Relaxed structures: LiMg14Zr

In LiMg14Zr, every Zr atom was replaced by Ti, Ga, Sn or Hf. Each began in the structure of LiMg14Zr, and the atoms and the lattice relaxed within its symmetry.

LiMg14Zr (Amm2), relaxed in PBEsol:
{"group": "Amm2", "cell": {"a": 10.069, "b": 6.415, "c": 10.972}, "sites": [["Li", "2b", 0.5, 0, 0.6626], ["Mg", "2a", 0, 0, 0.1648], ["Mg", "2a", 0, 0, 0.6662], ["Mg", "4c", 0.2519, 0, 0.3305], ["Mg", "4c", 0.2611, 0, 0.8326], ["Mg", "4d", 0, 0.2486, 0.9154], ["Mg", "4e", 0.5, 0.2412, 0.4199], ["Mg", "8f", 0.2549, 0.2489, 0.0859], ["Zr", "2b", 0.5, 0, 0.1659]]}

LiMg14Ti (Amm2), spin-polarized, relaxed in PBEsol:
{"group": "Amm2", "cell": {"a": 10.044, "b": 6.379, "c": 10.859}, "sites": [["Li", "2b", 0.5, 0, 0.664], ["Mg", "2a", 0, 0, 0.1647], ["Mg", "2a", 0, 0, 0.6653], ["Mg", "4c", 0.2552, 0, 0.33], ["Mg", "4c", 0.2563, 0, 0.8336], ["Mg", "4d", 0, 0.2497, 0.4158], ["Mg", "4e", 0.5, 0.2453, 0.4168], ["Mg", "8f", 0.2586, 0.247, 0.0871], ["Ti", "2b", 0.5, 0, 0.1651]]}

LiMg14Ga (Amm2), relaxed in PBEsol:
{"group": "Amm2", "cell": {"a": 10.038, "b": 6.323, "c": 10.914}, "sites": [["Ga", "2b", 0.5, 0, 0.165], ["Li", "2b", 0.5, 0, 0.6667], ["Mg", "2a", 0, 0, 0.1665], ["Mg", "2a", 0, 0, 0.6657], ["Mg", "4c", 0.2499, 0, 0.8334], ["Mg", "4c", 0.2547, 0, 0.3323], ["Mg", "4d", 0, 0.249, 0.4182], ["Mg", "4e", 0.5, 0.2469, 0.9116], ["Mg", "8f", 0.2597, 0.2482, 0.0862]]}

LiMg14Sn (Amm2), relaxed in PBEsol:
{"group": "Amm2", "cell": {"a": 10.196, "b": 6.338, "c": 10.987}, "sites": [["Li", "2b", 0.5, 0, 0.6664], ["Mg", "2a", 0, 0, 0.167], ["Mg", "2a", 0, 0, 0.6668], ["Mg", "4c", 0.2502, 0, 0.8332], ["Mg", "4c", 0.2507, 0, 0.3344], ["Mg", "4d", 0, 0.25, 0.9176], ["Mg", "4e", 0.5, 0.2476, 0.9139], ["Mg", "8f", 0.253, 0.2485, 0.5839], ["Sn", "2b", 0.5, 0, 0.1658]]}

LiMg14Hf (Amm2), relaxed in PBEsol:
{"group": "Amm2", "cell": {"a": 10.081, "b": 6.395, "c": 10.95}, "sites": [["Hf", "2b", 0.5, 0, 0.1662], ["Li", "2b", 0.5, 0, 0.6629], ["Mg", "2a", 0, 0, 0.165], ["Mg", "2a", 0, 0, 0.6661], ["Mg", "4c", 0.2524, 0, 0.3305], ["Mg", "4c", 0.2598, 0, 0.8324], ["Mg", "4d", 0, 0.2489, 0.9156], ["Mg", "4e", 0.5, 0.2423, 0.4196], ["Mg", "8f", 0.2553, 0.2484, 0.0859]]}

LiMg14Hf (Amm2), relaxed in r2SCAN:
{"group": "Amm2", "cell": {"a": 10.12, "b": 6.393, "c": 10.993}, "sites": [["Hf", "2b", 0.5, 0, 0.1671], ["Li", "2b", 0.5, 0, 0.6625], ["Mg", "2a", 0, 0, 0.1652], ["Mg", "2a", 0, 0, 0.6663], ["Mg", "4c", 0.2516, 0, 0.3306], ["Mg", "4c", 0.2609, 0, 0.8318], ["Mg", "4d", 0, 0.2484, 0.9155], ["Mg", "4e", 0.5, 0.2415, 0.4209], ["Mg", "8f", 0.254, 0.2481, 0.0853]]}
